Relaxed structures: Ta2WCN2

One point defect at a time was put into Ta2WCN2: N vacancy (next to 6 Ta); N vacancy (next to 3 Ta and 3 W); Ta-on-W antisite. The perfect cell has 24 atoms. Its lattice was held, and the atoms relaxed.

Ta2WCN2 (P3m1), relaxed in r2SCAN:
{"group": "P3m1", "cell": {"a": 2.93, "c": 8.628}, "sites": [["C", "1a", 0, 0, 0.6569], ["N", "1a", 0, 0, 0.004], ["N", "1a", 0, 0, 0.3378], ["Ta", "1b", "1/3", "2/3", 0.1683], ["Ta", "1b", "1/3", "2/3", 0.8319], ["W", "1b", "1/3", "2/3", 0.5011]]}

Ta2WCN2 (P3m1), relaxed in r2SCAN+rVV10:
{"group": "P3m1", "cell": {"a": 2.924, "c": 8.616}, "sites": [["C", "1a", 0, 0, 0.6569], ["N", "1a", 0, 0, 0.004], ["N", "1a", 0, 0, 0.3377], ["Ta", "1c", "2/3", "1/3", 0.1683], ["Ta", "1c", "2/3", "1/3", 0.832], ["W", "1c", "2/3", "1/3", 0.501]]}

A neutral N vacancy (next to 6 Ta) in Ta2WCN2 (P3m1), 24-atom cell, relaxed in r2SCAN:
{"group": "P3m1", "cell": {"a": 5.86, "c": 8.628}, "sites": [["C", "1a", 0, 0, 0.3422], ["C", "3d", 0.0004, 0.5002, 0.3424], ["N", "1a", 0, 0, 0.6626], ["N", "3d", 0, 0.5, 0.6624], ["N", "3d", 0.0015, 0.5008, 0.9962], ["Ta", "1c", "2/3", "1/3", 0.1673], ["Ta", "1c", "2/3", "1/3", 0.8324], ["Ta", "3d", 0.1672, 0.3345, 0.1701], ["Ta", "3d", 0.1675, 0.3349, 0.8304], ["W", "1c", "2/3", "1/3", 0.4986], ["W", "3d", 0.1661, 0.3322, 0.4986]]}

A neutral N vacancy (next to 6 Ta) in Ta2WCN2 (P3m1), 24-atom cell, relaxed in PBEsol:
{"group": "P3m1", "cell": {"a": 5.835, "c": 8.588}, "sites": [["C", "1a", 0, 0, 0.3414], ["C", "3d", 0.0006, 0.5003, 0.342], ["N", "1a", 0, 0, 0.6636], ["N", "3d", 0.0001, 0.5, 0.6623], ["N", "3d", 0.0011, 0.5005, 0.9965], ["Ta", "1c", "2/3", "1/3", 0.167], ["Ta", "1c", "2/3", "1/3", 0.8322], ["Ta", "3d", 0.1671, 0.3342, 0.1695], ["Ta", "3d", 0.1675, 0.335, 0.8307], ["W", "1c", "2/3", "1/3", 0.499], ["W", "3d", 0.1661, 0.3323, 0.4991]]}

A neutral N vacancy (next to 6 Ta) in Ta2WCN2 (P3m1), 24-atom cell, relaxed in r2SCAN+rVV10:
{"group": "P3m1", "cell": {"a": 5.848, "c": 8.616}, "sites": [["C", "1a", 0, 0, 0.3421], ["C", "3d", 0.0003, 0.5002, 0.3423], ["N", "1a", 0, 0, 0.6627], ["N", "3d", 0.0015, 0.5007, 0.9962], ["N", "3d", 0.5, 0, 0.6625], ["Ta", "1c", "2/3", "1/3", 0.1673], ["Ta", "1c", "2/3", "1/3", 0.8324], ["Ta", "3d", 0.1671, 0.3343, 0.17], ["Ta", "3d", 0.1674, 0.3348, 0.8305], ["W", "1c", "2/3", "1/3", 0.4987], ["W", "3d", 0.1661, 0.3322, 0.4987]]}

A neutral N vacancy (next to 3 Ta and 3 W) in Ta2WCN2 (P3m1), 24-atom cell, relaxed in r2SCAN:
{"group": "P3m1", "cell": {"a": 5.86, "c": 8.628}, "sites": [["C", "1a", 0, 0, 0.3433], ["C", "3d", 0.0018, 0.5009, 0.342], ["N", "1a", 0, 0, 0.9992], ["N", "3d", 0.0007, 0.5003, 0.9963], ["N", "3d", 0.0015, 0.5008, 0.6623], ["Ta", "1c", "2/3", "1/3", 0.167], ["Ta", "1c", "2/3", "1/3", 0.8306], ["Ta", "3d", 0.1654, 0.3308, 0.8334], ["Ta", "3d", 0.1658, 0.3316, 0.1685], ["W", "1c", "2/3", "1/3", 0.4994], ["W", "3d", 0.1662, 0.3323, 0.4969]]}

A neutral N vacancy (next to 3 Ta and 3 W) in Ta2WCN2 (P3m1), 24-atom cell, relaxed in PBEsol:
{"group": "P3m1", "cell": {"a": 5.835, "c": 8.588}, "sites": [["C", "1a", 0, 0, 0.3436], ["C", "3d", 0.0018, 0.5009, 0.3413], ["N", "1a", 0, 0, 0.9984], ["N", "3d", 0.0008, 0.5004, 0.9968], ["N", "3d", 0.0012, 0.5006, 0.6623], ["Ta", "1c", "2/3", "1/3", 0.1668], ["Ta", "1c", "2/3", "1/3", 0.8307], ["Ta", "3d", 0.1656, 0.3312, 0.8331], ["Ta", "3d", 0.1659, 0.3317, 0.1683], ["W", "1c", "2/3", "1/3", 0.4996], ["W", "3d", 0.1664, 0.3328, 0.4978]]}

A neutral N vacancy (next to 3 Ta and 3 W) in Ta2WCN2 (P3m1), 24-atom cell, relaxed in r2SCAN+rVV10:
{"group": "P3m1", "cell": {"a": 5.848, "c": 8.616}, "sites": [["C", "1a", 0, 0, 0.3435], ["C", "3d", 0.0019, 0.5009, 0.342], ["N", "1a", 0, 0, 0.9989], ["N", "3d", 0.0007, 0.5003, 0.9963], ["N", "3d", 0.0015, 0.5007, 0.6623], ["Ta", "1c", "2/3", "1/3", 0.1669], ["Ta", "1c", "2/3", "1/3", 0.8307], ["Ta", "3d", 0.1655, 0.3309, 0.8332], ["Ta", "3d", 0.1658, 0.3316, 0.1684], ["W", "1c", "2/3", "1/3", 0.4995], ["W", "3d", 0.1662, 0.3324, 0.4972]]}

A neutral Ta-on-W antisite in Ta2WCN2 (P3m1), 24-atom cell, relaxed in r2SCAN:
{"group": "P3m1", "cell": {"a": 5.86, "c": 8.628}, "sites": [["C", "1b", "1/3", "2/3", 0.3425], ["C", "3d", 0.3363, 0.1682, 0.3399], ["N", "1b", "1/3", "2/3", 0.6626], ["N", "1b", "1/3", "2/3", 0.9959], ["N", "3d", 0.3344, 0.1672, 0.9965], ["N", "3d", 0.3348, 0.1674, 0.6649], ["Ta", "1a", 0, 0, 0.168], ["Ta", "1a", 0, 0, 0.499], ["Ta", "1a", 0, 0, 0.8324], ["Ta", "3d", 0.5004, 0.0008, 0.8319], ["Ta", "3d", 0.5005, 0.001, 0.1683], ["W", "3d", 0.0005, 0.5002, 0.4983]]}

A neutral Ta-on-W antisite in Ta2WCN2 (P3m1), 24-atom cell, relaxed in PBEsol:
{"group": "P3m1", "cell": {"a": 5.835, "c": 8.588}, "sites": [["C", "1b", "1/3", "2/3", 0.342], ["C", "3d", 0.3366, 0.1683, 0.3395], ["N", "1b", "1/3", "2/3", 0.6627], ["N", "1b", "1/3", "2/3", 0.9961], ["N", "3d", 0.3344, 0.1672, 0.9968], ["N", "3d", 0.335, 0.1675, 0.6649], ["Ta", "1a", 0, 0, 0.1678], ["Ta", "1a", 0, 0, 0.4993], ["Ta", "1a", 0, 0, 0.8324], ["Ta", "3d", 0.5004, 0.0007, 0.832], ["Ta", "3d", 0.5004, 0.0008, 0.168], ["W", "3d", 0.0003, 0.5001, 0.4988]]}

A neutral Ta-on-W antisite in Ta2WCN2 (P3m1), 24-atom cell, relaxed in r2SCAN+rVV10:
{"group": "P3m1", "cell": {"a": 5.848, "c": 8.616}, "sites": [["C", "1b", "1/3", "2/3", 0.3424], ["C", "3d", 0.3364, 0.1682, 0.3398], ["N", "1b", "1/3", "2/3", 0.6627], ["N", "1b", "1/3", "2/3", 0.996], ["N", "3d", 0.3344, 0.1672, 0.9966], ["N", "3d", 0.3348, 0.1674, 0.6649], ["Ta", "1a", 0, 0, 0.168], ["Ta", "1a", 0, 0, 0.499], ["Ta", "1a", 0, 0, 0.8324], ["Ta", "3d", 0.5004, 0.0008, 0.8319], ["Ta", "3d", 0.5005, 0.0009, 0.1682], ["W", "3d", 0.0004, 0.5002, 0.4984]]}
